Relaxed structures: GeSb2S2Te2

In a sheet of GeSb2S2Te2, every Sb atom was replaced by As, In or Bi. Each began in the structure of GeSb2S2Te2, and the atoms and the in-plane lattice relaxed within its symmetry.

A sheet of GeAs2S2Te2, unstable to distortion according to a learned potential, relaxed in LDA (GPAW):
7
Lattice="3.818 0 0 -1.909 3.3065 0 0 0 22.6918" pbc="T T F"
S 0 0 6.642
As 1.909 1.102 7.839
Te 0 2.204 9.759
As 0 0 11.61
S 1.909 1.102 12.928
Ge 0 2.204 14.706
Te 0 0 16.252

A sheet of GeIn2S2Te2, relaxed in LDA (GPAW):
7
Lattice="3.9198 0 0 -1.9599 3.3946 0 0 0 23.1644" pbc="T T F"
S 0 0 6.785
In 1.96 1.132 7.925
Te 0 2.263 9.994
In 0 0 11.901
S 1.96 1.132 13.193
Ge 0 2.263 15.056
Te 0 0 16.551

A sheet of GeBi2S2Te2, relaxed in LDA (GPAW):
7
Lattice="4.0686 0 0 -2.0343 3.5236 0 0 0 23.6585" pbc="T T F"
S 0 0 6.646
Bi 2.034 1.175 7.998
Te 0 2.349 10.145
Bi 0 0 12.263
S 2.034 1.175 13.674
Ge 0 2.349 15.492
Te 0 0 16.932

A sheet of GeAs2S2Te2, held on the lattice of GeSb2S2Te2, relaxed in LDA (GPAW):
7
Lattice="3.9878 0 0 -1.9939 3.4536 0 0 0 23.335" pbc="T T F"
S 0 0 7.174
As 1.994 1.151 8.273
Te 0 2.302 10.139
As 0 0 11.909
S 1.994 1.151 13.145
Ge 0 2.302 14.873
Te 0 0 16.359
